Orthorhombic Sr2In3GaS8 from first principles

Sr2In3GaS8 was modelled from SrAl2S4 (I422) by replacing Al by In, then replacing 25% of the In by Ga in an ordered pattern.

Method
VASP relaxed the cell in HSE06, with PBE PAW potentials (S, Ga_d, Sr_sv, In_d), a 450 eV cutoff, Gaussian smearing of 0.02 eV, 25% exact exchange screened at 0.2 1/Å, and energies, forces and stresses corrected to twice the k-points along each axis by r2SCAN's change. A copy was also relaxed with r2SCAN (VASP) and the machine-learned potential PET-MAD-S 1.6.

Computing times, on virtual CPUs of a shared Intel Xeon server
Method | k-points | One run
HSE06 (VASP) | 2×2×2 | 5.4 min on 16 CPUs
r2SCAN (VASP) | 4×4×4 | 3.4 min on 4 CPUs
DD-r2SCANH (VASP) | 3×2×2 | 2.6 min on 16 CPUs
PET-MAD-S 1.6 | n/a | under 1 s on 1 CPU
One run is the wall time to compute the 14-atom cell from scratch, at fixed geometry with those k-points, plus any analysis of its bands, orbitals and charges, which differs between methods. One run of DD-r2SCANH (VASP) leaves out the run for its permittivity. Semilocal runs correct the energies, forces and stresses of HSE06 (VASP) for a coarse k-mesh, and a single run's time leaves them out.

The formation energy's elemental references include the S8 molecule. Optical values are for the mean permittivity over polarisations, from direct transitions, broadened by 0.1 eV or more, and lack excitons, local fields and phonons. They have a k-mesh of their own (6×6×6), which can leave them a few per cent off. For HSE06 they come from its own bands, often on a coarser mesh. The onset of absorption is not the band gap. In tests on known crystals, it was typically 23% too low in PBEsol and 8% too low in r2SCAN, but 9% too high with the hybrid HSE06. In tests on transparent crystals, the index at 589 nm was typically 11% too high in PBEsol and 6% too high in r2SCAN, and 3 or 4% off with the hybrid HSE06. The HSE06 k-mesh is coarse, which can put its gap about 0.1 eV off.

Properties
Band gap (eV): HSE06 gives 3.52, r2SCAN gives 2.91
Formation energy (eV/atom): HSE06 gives −1.151, r2SCAN gives −1.256, PET-MAD-S 1.6 gives −1.282
Volume per atom (Å³): HSE06 gives 25.80, r2SCAN gives 25.70, PET-MAD-S 1.6 gives 25.65
Onset of strong absorption (10 per μm), in eV: HSE06 gives 4.26, r2SCAN gives 3.57
Reflectance at 589 nm (%): HSE06 gives 15.6, r2SCAN gives 18.1

In HSE06 the gap is indirect; the conduction edge is mainly S s, In s and S p.

Stability
At 0 K, PET-MAD-S 1.6 finds no imaginary vibration in a supercell of 28 atoms. Its HSE06 energy of mixing from SrIn2S4 and SrGa2S4 in the I422 structure is +7 meV/atom.

Structure
Orthorhombic, P222 (No. 16), with a = 6.362 Å, b = 7.489 Å, c = 7.580 Å
Ga 1c (0, 1/2, 0)
In 1f (1/2, 0, 1/2), 1d (0, 0, 1/2), 1e (1/2, 1/2, 0)
S 4u (0.231, 1/3, 0.168), 4u (0.252, 0.178, 0.676)
Sr 1a (0, 0, 0), 1h (1/2, 1/2, 1/2)